Relaxed structures: Na3P

In Na3P, a fraction x of the Na atoms was replaced by K. Every composition used one cell of 8 atoms with 6 of these sites, and the atoms and the lattice relaxed.

K2NaP (P63mc), unstable to distortion according to a learned potential, relaxed in LDA (GPAW):
{"group": "P6_3mc", "cell": {"a": 5.427, "c": 9.119}, "sites": [["K", "2a", 0, 0, 0.2421], ["K", "2b", "1/3", "2/3", 0.9222], ["Na", "2b", "1/3", "2/3", 0.5723], ["P", "2b", "1/3", "2/3", 0.2634]]}

K2NaP (P63mc), unstable to distortion according to a learned potential, relaxed in r2SCAN (GPAW):
{"group": "P6_3mc", "cell": {"a": 5.583, "c": 9.348}, "sites": [["K", "2a", 0, 0, 0.2427], ["K", "2b", "1/3", "2/3", 0.9224], ["Na", "2b", "1/3", "2/3", 0.5707], ["P", "2b", "1/3", "2/3", 0.2642]]}

K3P (P63/mmc), relaxed in r2SCAN (GPAW):
{"group": "P6_3/mmc", "cell": {"a": 5.651, "c": 9.991}, "sites": [["K", "2b", 0, 0, 0.25], ["K", "4f", "1/3", "2/3", 0.5811], ["P", "2c", "1/3", "2/3", 0.25]]}
